Relaxed structures: SnSiC2

The Si and Sn atoms of SnSiC2 were arranged in different patterns on the sites that they share. All patterns used one cell of 16 atoms with 8 of these sites, and the atoms and the lattice relaxed.

SnSiC2 (P3m1), P3m1 order with 25% unlike pairs, relaxed in PBEsol (GPAW):
{"group": "P3m1", "cell": {"a": 3.322, "c": 10.934}, "sites": [["C", "1a", 0, 0, 0.2504], ["C", "1b", "1/3", "2/3", 0.0239], ["C", "1b", "1/3", "2/3", 0.4736], ["C", "1c", "2/3", "1/3", 0.7464], ["Si", "1a", 0, 0, 0.0766], ["Si", "1b", "1/3", "2/3", 0.3039], ["Sn", "1b", "1/3", "2/3", 0.823], ["Sn", "1c", "2/3", "1/3", 0.5502]]}

SnSiC2 (P63mc), P3m1 order with 50% unlike pairs, relaxed in PBEsol (GPAW):
{"group": "P6_3mc", "cell": {"a": 3.316, "c": 10.957}, "sites": [["C", "2a", 0, 0, 0.0122], ["C", "2b", "1/3", "2/3", 0.2348], ["Si", "2b", "1/3", "2/3", 0.0647], ["Sn", "2a", 0, 0, 0.3123]]}

SnSiC2 (P3m1), P3m1 order with 12% unlike pairs, relaxed in PBEsol (GPAW):
{"group": "P3m1", "cell": {"a": 3.323, "c": 21.877}, "sites": [["C", "1a", 0, 0, 0.1141], ["C", "1a", 0, 0, 0.6346], ["C", "1b", "1/3", "2/3", 0.2257], ["C", "1b", "1/3", "2/3", 0.4982], ["C", "1b", "1/3", "2/3", 0.7733], ["C", "1b", "1/3", "2/3", 0.9998], ["C", "1c", "2/3", "1/3", 0.362], ["C", "1c", "2/3", "1/3", 0.8865], ["Si", "1a", 0, 0, 0.0272], ["Si", "1b", "1/3", "2/3", 0.1408], ["Si", "1b", "1/3", "2/3", 0.9133], ["Si", "1c", "2/3", "1/3", 0.7996], ["Sn", "1a", 0, 0, 0.5364], ["Sn", "1b", "1/3", "2/3", 0.4001], ["Sn", "1b", "1/3", "2/3", 0.6728], ["Sn", "1c", "2/3", "1/3", 0.2639]]}
